Relaxed structures: Ta2AlC

In Ta2AlC, one Al atom in 8 was replaced by Zn, Ge or Cd. All runs used one cell of 32 atoms, in which the atoms and the lattice relaxed.

Zn substituting for Al in Ta2AlC (P63/mmc), 1 in 8, relaxed in PBEsol (VASP):
{"group": "P-6m2", "cell": {"a": 6.139, "c": 13.861}, "sites": [["Al", "1e", "2/3", "1/3", 0], ["Al", "3j", 0.1667, 0.3334, 0], ["Al", "3k", 0.0012, 0.5006, 0.5], ["C", "2h", "1/3", "2/3", 0.2509], ["C", "6n", 0.3332, 0.1666, 0.2504], ["Ta", "2g", 0, 0, 0.1605], ["Ta", "2i", "2/3", "1/3", 0.3398], ["Ta", "6n", 0.0002, 0.5001, 0.1605], ["Ta", "6n", 0.1664, 0.3327, 0.3401], ["Zn", "1b", 0, 0, 0.5]]}

Ge substituting for Al in Ta2AlC (P63/mmc), 1 in 8, relaxed in PBEsol (VASP):
{"group": "P-6m2", "cell": {"a": 6.157, "c": 13.76}, "sites": [["Al", "1e", "2/3", "1/3", 0], ["Al", "3j", 0.1668, 0.3335, 0], ["Al", "3k", 0.5023, 0.0046, 0.5], ["C", "2h", "1/3", "2/3", 0.2515], ["C", "6n", 0.3324, 0.1662, 0.2509], ["Ge", "1b", 0, 0, 0.5], ["Ta", "2g", 0, 0, 0.1609], ["Ta", "2i", "2/3", "1/3", 0.3399], ["Ta", "6n", 0.0003, 0.5002, 0.1614], ["Ta", "6n", 0.1663, 0.3325, 0.3414]]}

Cd substituting for Al in Ta2AlC (P63/mmc), 1 in 8, relaxed in PBEsol (VASP):
{"group": "P-6m2", "cell": {"a": 6.15, "c": 13.956}, "sites": [["Al", "1e", "2/3", "1/3", 0], ["Al", "3j", 0.1664, 0.3329, 0], ["Al", "3k", 0.004, 0.502, 0.5], ["C", "2h", "1/3", "2/3", 0.248], ["C", "6n", 0.3338, 0.1669, 0.2485], ["Cd", "1b", 0, 0, 0.5], ["Ta", "2g", 0, 0, 0.1594], ["Ta", "2i", "2/3", "1/3", 0.3383], ["Ta", "6n", 0.1675, 0.335, 0.3365], ["Ta", "6n", 0.5003, 0.0005, 0.1591]]}
